Magnetic moments of Ta2Ni2Ga (P4/mbm)

The starting structure is that of Zr2Co2In (P4/mbm), with Co replaced by Ni, In replaced by Ga, and Zr replaced by Ta.

VASP relaxed the atoms and the lattice in PBE, with PBE PAW potentials (Ni_pv, Ga_d, Ta_pv), a 520 eV cutoff, Gaussian smearing of 0.1 eV and 4×4×8 k-points along the computed cell's own vectors. The spins are collinear and spin–orbit coupling is left out, so no moment has an orbital part. An atom's moment is the part within a sphere round it, so the atoms' moments needn't add up to the cell's.

Computing times, on virtual CPUs of a shared Intel Xeon server
Method | k-points | Work | Runs | Total CPU time
PBE (VASP) | 4×4×8 | 1 cell of 10 atoms, relaxed | 9 | 4.5 h
A total includes any relaxation, mostly from another method's geometry, and further runs for band edges, spin states, other properties or references, whose cells and meshes can differ.

A machine-learned potential finds that the relaxed structure, once disturbed, distorts and gains about 48 meV per atom or more. The PBE formation energy is against the pure elements, each relaxed by the same method, and has no fitted corrections. In a test on known compounds, such values lay typically 0.05 eV per atom from measured enthalpies, and over 0.18 in one case of ten. It doesn't show whether the crystal is stable against other compounds.

Net spin moment of the 10-atom cell: PBE gives 0.00 μB
Formation energy: PBE gives −0.241 eV/atom
Volume: PBE gives 14.63 Å³ per atom

In PBE the state given has no atom with a moment of 0.1 μB or more, and no gap or one of under 0.1 eV. Its spins started with sizes of 1.5 μB on Ni. The crystal was first relaxed from a start with parallel spins, and two other patterns of signs were then tried at that geometry. Both ended with much the same moments as the first. An order that wasn't tried may lie lower. The relaxation kept the symmetry of the atoms and their starting spins. Any distortions of under 0.02 Å were then averaged out.

The crystal is tetragonal (P4/mbm). Its 10-atom cell in POSCAR format:
Ta2Ni2Ga
1.0
6.5331 0 0
0 6.5331 0
0 0 3.4273
Ni Ga Ta
4 2 4
Direct
0.371 0.129 0
0.129 0.629 0
0.629 0.871 0
0.871 0.371 0
0 0 0
0.5 0.5 0
0.6728 0.1728 0.5
0.1728 0.3272 0.5
0.8272 0.6728 0.5
0.3272 0.8272 0.5

Spin moments in μB, in the same order of atoms:
PBE: 0.00 0.00 0.00 0.00 0.00 0.00 0.00 0.00 0.00 0.00